Relaxed structures: Sc4PtAu2Zn

Films of Sc4PtAu2Zn with (11-20) faces were cut to different thicknesses. Each has the bulk's composition, and bare surfaces. Indices refer to the conventional cell of the ordered crystal (R-3m). On the cubic axes of the simpler crystal in which Zn and Pt aren't told apart, (11-20) is of the type {110}. The in-plane lattice was held at the bulk's, and all atoms relaxed.

The (11-20) surface of Sc4PtAu2Zn (R-3m), 4.7 Å film, relaxed in r2SCAN:
16
Lattice="8.2218 0.0002 0 -2.7188 7.7242 0 0 0 15.3452" pbc="T T F"
Sc 4.228 3.054 6.368
Sc 1.275 4.67 6.368
Sc 6.902 1.072 6.502
Sc -1.399 6.653 6.502
Zn 4.111 0 6.649
Au 1.627 1.858 6.704
Au 3.876 5.866 6.704
Pt -1.359 3.862 6.824
Pt 0 0 8.521
Au 5.235 2.004 8.641
Au 0.268 5.72 8.641
Zn 2.752 3.862 8.696
Sc -0.04 2.79 8.843
Sc 5.543 4.934 8.843
Sc 2.634 0.808 8.977
Sc 2.869 6.916 8.977

The (11-20) surface of Sc4PtAu2Zn (R-3m), 4.7 Å film, relaxed in PBEsol:
16
Lattice="8.1563 0.0003 0 -2.6971 7.6625 0 0 0 15.3452" pbc="T T F"
Sc 4.197 3.034 6.356
Sc 1.262 4.628 6.356
Sc 6.85 1.063 6.502
Sc -1.391 6.6 6.502
Zn 4.078 0 6.692
Au 1.617 1.84 6.726
Au 3.843 5.823 6.726
Pt -1.349 3.831 6.828
Pt 0 0 8.517
Au 5.191 1.992 8.619
Au 0.268 5.671 8.619
Zn 2.73 3.831 8.653
Sc -0.042 2.769 8.843
Sc 5.501 4.894 8.843
Sc 2.61 0.797 8.989
Sc 2.849 6.866 8.989

The (11-20) surface of Sc4PtAu2Zn (R-3m), 7.0 Å film, relaxed in r2SCAN:
24
Lattice="8.2218 0.0002 0 -2.7188 7.7242 0 0 0 17.6903" pbc="T T F"
Zn 4.111 0 6.414
Sc 4.216 2.973 6.446
Sc 1.287 4.752 6.446
Sc 6.934 1.058 6.493
Sc -1.431 6.666 6.493
Au 1.522 1.889 6.643
Au 3.981 5.836 6.643
Pt -1.359 3.862 6.769
Pt 0 0 8.845
Sc 2.691 0.873 8.845
Au 5.234 1.938 8.845
Sc -0.014 2.859 8.845
Zn 2.752 3.862 8.845
Sc 5.517 4.865 8.845
Au 0.269 5.787 8.845
Sc 2.812 6.851 8.845
Pt -1.359 3.862 10.921
Au 1.522 1.889 11.047
Au 3.981 5.836 11.047
Sc 6.934 1.058 11.197
Sc 4.216 2.973 11.244
Sc 1.287 4.752 11.244
Sc -1.431 6.666 11.197
Zn 4.111 0 11.276

The (11-20) surface of Sc4PtAu2Zn (R-3m), 7.0 Å film, relaxed in PBEsol:
24
Lattice="8.1563 0.0003 0 -2.6971 7.6625 0 0 0 17.6903" pbc="T T F"
Zn 4.078 0 6.469
Sc 6.884 1.052 6.508
Sc 4.184 2.956 6.457
Sc 1.275 4.707 6.457
Sc -1.424 6.611 6.508
Au 1.517 1.868 6.658
Au 3.942 5.795 6.658
Pt -1.349 3.831 6.786
Pt 0 0 8.845
Sc 2.679 0.869 8.845
Au 5.207 1.934 8.845
Sc -0.008 2.831 8.845
Zn 2.73 3.831 8.845
Sc 5.467 4.831 8.845
Au 0.252 5.729 8.845
Sc 2.781 6.794 8.845
Pt -1.349 3.831 10.904
Au 1.517 1.868 11.032
Au 3.942 5.795 11.032
Zn 4.078 0 11.222
Sc 6.884 1.052 11.183
Sc 4.184 2.956 11.233
Sc 1.275 4.707 11.233
Sc -1.424 6.611 11.183

The (11-20) surface of Sc4PtAu2Zn (R-3m), 9.4 Å film, relaxed in r2SCAN:
32
Lattice="8.2218 0.0002 0 -2.7188 7.7242 0 0 0 20.0355" pbc="T T F"
Sc 4.223 3.004 6.351
Sc 1.28 4.721 6.351
Zn 4.111 0 6.537
Sc 6.929 1.075 6.452
Sc -1.426 6.65 6.452
Au 1.537 1.906 6.66
Au 3.966 5.819 6.66
Pt -1.359 3.862 6.779
Pt 0 0 8.642
Au 5.23 1.887 8.675
Zn 2.752 3.862 8.685
Au 0.273 5.837 8.675
Sc 2.647 0.901 8.912
Sc -0.044 2.86 8.875
Sc 5.547 4.865 8.875
Sc 2.856 6.823 8.912
Sc 4.216 2.961 11.123
Sc 1.287 4.763 11.123
Sc 6.906 1.003 11.161
Sc -1.403 6.722 11.161
Zn 4.111 0 11.351
Au 1.633 1.975 11.361
Pt -1.359 3.862 11.394
Au 3.87 5.749 11.361
Pt 0 0 13.256
Au 5.326 1.957 13.375
Au 0.177 5.768 13.375
Zn 2.752 3.862 13.499
Sc -0.067 2.788 13.584
Sc 5.57 4.937 13.584
Sc 2.639 0.859 13.684
Sc 2.864 6.866 13.684

The (11-20) surface of Sc4PtAu2Zn (R-3m), 9.4 Å film, relaxed in PBEsol:
32
Lattice="8.1563 0.0003 0 -2.6971 7.6625 0 0 0 20.0355" pbc="T T F"
Sc 4.188 2.978 6.364
Sc 1.271 4.685 6.364
Sc 6.876 1.06 6.467
Sc -1.417 6.603 6.467
Zn 4.078 0 6.596
Au 1.523 1.892 6.697
Au 3.936 5.771 6.697
Pt -1.349 3.831 6.803
Pt 0 0 8.647
Au 5.205 1.882 8.667
Zn 2.73 3.831 8.675
Au 0.254 5.78 8.667
Sc 2.635 0.895 8.932
Sc -0.04 2.835 8.888
Sc 5.5 4.828 8.888
Sc 2.825 6.768 8.932
Sc 6.848 0.997 11.148
Sc 4.173 2.937 11.104
Sc 1.286 4.726 11.104
Sc -1.389 6.666 11.148
Zn 4.078 0 11.36
Au 1.602 1.949 11.368
Pt -1.349 3.831 11.388
Au 3.857 5.714 11.368
Pt 0 0 13.233
Au 5.285 1.94 13.338
Au 0.175 5.723 13.338
Zn 2.73 3.831 13.44
Sc -0.068 2.771 13.569
Sc 5.528 4.891 13.569
Sc 2.62 0.854 13.672
Sc 2.839 6.809 13.672

The (11-20) surface of Sc4PtAu2Zn (R-3m), 11.7 Å film, relaxed in r2SCAN:
40
Lattice="8.2218 0.0002 0 -2.7188 7.7242 0 0 0 22.3806" pbc="T T F"
Sc 4.225 2.992 6.388
Sc 1.278 4.733 6.388
Zn 4.111 0 6.458
Sc 6.942 1.069 6.465
Sc -1.439 6.655 6.465
Au 1.514 1.903 6.628
Au 3.989 5.822 6.628
Pt -1.359 3.862 6.778
Au 5.26 1.905 8.744
Au 0.243 5.82 8.744
Pt 0 0 8.767
Sc 2.67 0.897 8.839
Zn 2.752 3.862 8.75
Sc 2.833 6.828 8.839
Sc -0.034 2.863 8.866
Sc 5.537 4.862 8.866
Zn 4.111 0 11.19
Sc 6.917 0.978 11.19
Au 1.617 1.98 11.19
Sc 4.221 2.922 11.19
Pt -1.359 3.862 11.19
Sc 1.282 4.802 11.19
Au 3.886 5.744 11.19
Sc -1.414 6.746 11.19
Sc 2.67 0.897 13.542
Sc -0.034 2.863 13.514
Sc 5.537 4.862 13.514
Sc 2.833 6.828 13.542
Pt 0 0 13.614
Au 5.26 1.905 13.637
Zn 2.752 3.862 13.63
Au 0.243 5.82 13.637
Pt -1.359 3.862 15.603
Au 1.514 1.903 15.752
Au 3.989 5.822 15.752
Zn 4.111 0 15.922
Sc 6.942 1.069 15.915
Sc -1.439 6.655 15.915
Sc 4.225 2.992 15.993
Sc 1.278 4.733 15.993

The (11-20) surface of Sc4PtAu2Zn (R-3m), 11.7 Å film, relaxed in PBEsol:
40
Lattice="8.1563 0.0003 0 -2.6971 7.6625 0 0 0 22.3806" pbc="T T F"
Sc 4.191 2.967 6.413
Sc 1.268 4.696 6.413
Zn 4.078 0 6.524
Sc 6.889 1.058 6.498
Sc -1.429 6.605 6.498
Au 1.502 1.889 6.672
Au 3.957 5.773 6.672
Pt -1.349 3.831 6.81
Pt 0 0 8.783
Au 5.229 1.898 8.756
Zn 2.73 3.831 8.759
Au 0.23 5.765 8.756
Sc 2.656 0.893 8.863
Sc -0.03 2.841 8.887
Sc 5.49 4.821 8.887
Sc 2.803 6.77 8.863
Zn 4.078 0 11.19
Sc 6.855 0.978 11.19
Au 1.582 1.953 11.19
Sc 4.176 2.898 11.19
Pt -1.349 3.831 11.19
Sc 1.283 4.764 11.19
Au 3.877 5.71 11.19
Sc -1.395 6.685 11.19
Sc 2.656 0.893 13.518
Sc -0.03 2.841 13.493
Sc 5.49 4.821 13.493
Sc 2.803 6.77 13.518
Pt 0 0 13.598
Au 5.229 1.898 13.624
Zn 2.73 3.831 13.622
Au 0.23 5.765 13.624
Pt -1.349 3.831 15.571
Au 1.502 1.889 15.709
Au 3.957 5.773 15.709
Zn 4.078 0 15.857
Sc 6.889 1.058 15.883
Sc -1.429 6.605 15.883
Sc 4.191 2.967 15.967
Sc 1.268 4.696 15.967
